Relaxed structures: Nb3V3Sn2

Biaxial strain was applied to Nb3V3Sn2 in the (0001) plane. Positive strain is tensile. Indices refer to the conventional cell of the ordered crystal (R32). The atoms and the rest of the lattice relaxed, so that the only stress is the imposed one.

Nb3V3Sn2 (R32), -0.8% biaxial strain in the (0001) plane, relaxed in LDA (VASP):
{"group": "R32", "cell": {"a": 7.169, "c": 8.663}, "sites": [["Nb", "9e", 0, 0.7536, 0.5], ["Sn", "6c", 0, 0, 0.2367], ["V", "9d", 0, 0.2641, 0]]}

Nb3V3Sn2 (R32), +0.8% biaxial strain in the (0001) plane, relaxed in LDA (VASP):
{"group": "R32", "cell": {"a": 7.285, "c": 8.493}, "sites": [["Nb", "9e", 0, 0.752, 0.5], ["Sn", "6c", 0, 0, 0.2343], ["V", "9d", 0, 0.2703, 0]]}

Nb3V3Sn2 (R32), +1.6% biaxial strain in the (0001) plane, relaxed in LDA (VASP):
{"group": "R32", "cell": {"a": 7.343, "c": 8.413}, "sites": [["Nb", "9e", 0, 0.7512, 0.5], ["Sn", "6c", 0, 0, 0.2333], ["V", "9d", 0, 0.2728, 0]]}

Nb3V3Sn2 (R32), +1.6% biaxial strain in the (0001) plane, other dimensions held, relaxed in LDA (VASP):
{"group": "R32", "cell": {"a": 7.343, "c": 8.575}, "sites": [["Nb", "9e", 0, 0.7526, 0.5], ["Sn", "6c", 0, 0, 0.2342], ["V", "9d", 0, 0.2712, 0]]}
